Relaxed structures: NbPS

Films of NbPS with (001) faces were cut to different thicknesses. Each has the bulk's composition, and bare surfaces. The in-plane lattice was held at the bulk's, and all atoms relaxed.

The (001) surface of NbPS (Immm), 6.0 Å film, relaxed in r2SCAN:
6
Lattice="4.7103 0 0 0 3.4965 0 0 0 18.1087" pbc="T T F"
S 2.355 1.748 6.641
Nb 0 1.748 7.654
P 1.24 0 9.054
P 3.471 0 9.054
Nb 0 1.748 10.454
S 2.355 1.748 11.467

The (001) surface of NbPS (Immm), 12.0 Å film, relaxed in r2SCAN:
12
Lattice="4.7103 0 0 0 3.4965 0 0 0 24.108" pbc="T T F"
S 2.355 1.748 6.683
Nb 0 1.748 7.694
P 1.22 0 9.074
P 3.491 0 9.074
Nb 0 1.748 10.594
S 2.355 1.748 11.619
S 0 0 12.489
Nb 2.355 0 13.514
P 1.135 1.748 15.034
P 3.575 1.748 15.034
Nb 2.355 0 16.414
S 0 0 17.425

The (001) surface of NbPS (Immm), 18.0 Å film, relaxed in r2SCAN:
18
Lattice="4.7103 0 0 0 3.4965 0 0 0 30.1072" pbc="T T F"
S 2.355 1.748 6.705
Nb 0 1.748 7.714
P 1.221 0 9.098
P 3.489 0 9.098
Nb 0 1.748 10.617
S 2.355 1.748 11.65
S 0 0 12.509
Nb 2.355 0 13.59
P 1.123 1.748 15.054
P 3.588 1.748 15.054
Nb 2.355 0 16.517
S 0 0 17.598
S 2.355 1.748 18.457
Nb 0 1.748 19.49
P 1.221 0 21.009
P 3.489 0 21.009
Nb 0 1.748 22.393
S 2.355 1.748 23.402
